Computed properties of Cr2W2CN3 (Pmm2)

Cr2W2CN3 was modelled from V2W2CN3 (Pmm2; itself made from WN by substitution) by replacing V by Cr.

How was it computed?
We optimised the atoms and lattice with plane-wave PBEsol in VASP, keeping the symmetry. For comparison we relaxed it with the machine-learned potential MACE-MPA-0.

Computing times, on virtual CPUs of a shared server
Method | k-points | One run
PBEsol (VASP) | 12×13×4 | 2.5 min on 2 CPUs
rSCAN (VASP) | 12×13×4 | 2.7 min on 6 CPUs
MACE-MPA-0 | n/a | under 1 s on 1 CPU
One run is the wall time to compute the 8-atom cell from scratch, at fixed geometry with those k-points, plus any analysis of its bands, orbitals and charges, which differs between methods.

The density of states is a broadened average over interpolated bands, and can be 20% or more from the value at the Fermi level itself. The properties listed below are for a state with no moment on Cr. The formation energy's elemental references include diamond-cubic C.

Where are the atoms?
{"space_group": "Pmm2 (No. 25)", "abc_angstrom": [2.732, 2.789, 9.548], "angles": [90, 90, 90], "sites": [["C", "1a", 0, 0, 0.5856], ["N", "1a", 0, 0, 0.0815], ["N", "1b", 0, 0.5, 0.3445], ["N", "1b", 0, 0.5, 0.8232], ["Cr", "1d", 0.5, 0.5, 0.5081], ["Cr", "1c", 0.5, 0, 0.7445], ["W", "1d", 0.5, 0.5, 0.9894], ["W", "1c", 0.5, 0, 0.2565]]}

What does the calculation predict?
Property | PBEsol | MACE-MPA-0
Formation energy (eV/atom) | −0.375 | −0.272
Volume per atom (Å³) | 9.09 | 9.09
Bulk modulus (GPa) | n/a | 403
Density of states at E_F (states/eV per atom) | 0.55 | n/a

It has no band gap in PBEsol, and the states at the Fermi level are mainly Cr d and W d.

What is known of its stability?
At 0 K, MACE-MPA-0 finds no imaginary vibration in a supercell of 64 atoms.